Hexagonal Ta2MoN3 from first principles

Ta2MoN3 was modelled from TaN (P-62m) by replacing 33.3% of the Ta by Nb in an ordered pattern, then replacing Nb by Mo.

Method
r2SCAN: meta-GGA DFT (our DFT code), gave the structure
HSE06: hybrid DFT (our DFT code), relaxed for itself
PBEsol: plane-wave DFT (our DFT code), relaxed for itself
HSE03+SOC: hybrid DFT (our DFT code), relaxed for itself

Computing times, on virtual CPUs of a shared AMD EPYC server
Method | k-points | One run
r2SCAN (our DFT code) | 7×7×6 | 46 s on 1 CPU
PBEsol (our DFT code) | 7×7×6 | 22 s on 1 CPU
r2SCAN+SOC (our DFT code) | 7×7×6 | 1.8 min on 4 CPUs
OFR2 (VASP) | 7×7×6 | not given
HSE03+SOC (our DFT code) | 7×7×6 | 2.7 min on 16 CPUs
HSE06 (our DFT code) | 7×7×6 | 60 s on 6 CPUs
One run is the wall time to compute the 12-atom cell from scratch, at fixed geometry with those k-points, plus any analysis of its bands, orbitals and charges, which differs between methods.

HSE06 tends to make a metal's bands too wide and its moments too large, so a GGA is often nearer to measurement. HSE03+SOC tends to make a metal's bands too wide and its moments too large, so a GGA is often nearer to measurement. HSE03 is the screened hybrid HSE with about the range that was first printed for it, which is shorter than HSE06's. The density of states is a broadened average over interpolated bands, and can be 20% or more from the value at the Fermi level itself.

Structure
The crystal is hexagonal (P-62c). Its primitive cell in extended XYZ format, in Å:
12
Lattice="5.1859 0 0 -2.593 4.4911 0 0 0 5.7758" pbc="T T T"
N 2.019 0 0
N 2.019 0 2.888
N 1.584 2.743 0
N 1.584 2.743 2.888
N -1.009 1.748 0
N -1.009 1.748 2.888
Ta 0 0 0
Ta 0 0 2.888
Ta 0 2.994 4.332
Ta 2.593 1.497 1.444
Mo 0 2.994 1.444
Mo 2.593 1.497 4.332

Properties
Property | r2SCAN | HSE06 | PBEsol | HSE03+SOC
Formation energy (eV/atom) | −0.969 | −0.884 | −0.982 | n/a
Volume per atom (Å³) | 11.21 | 11.07 | 11.03 | 11.08
Bulk modulus (GPa) | n/a | 329 | 322 | n/a
Density of states within 0.4 eV of E_F (states/eV per atom) | 0.36 | 0.27 | 0.39 | 0.30
Shear modulus (GPa) | n/a | 155 | 141 | n/a
Debye temperature from elasticity (K) | n/a | 526 | 501 | n/a
Highest phonon at Γ (cm⁻¹) | 683 | 697 | 677 | n/a

It has no band gap in r2SCAN, and the states at the Fermi level are mainly Mo d and Ta d. It has none in HSE03+SOC or HSE06 either.

Stability
At 0 K, r2SCAN finds no imaginary vibration at the zone centre.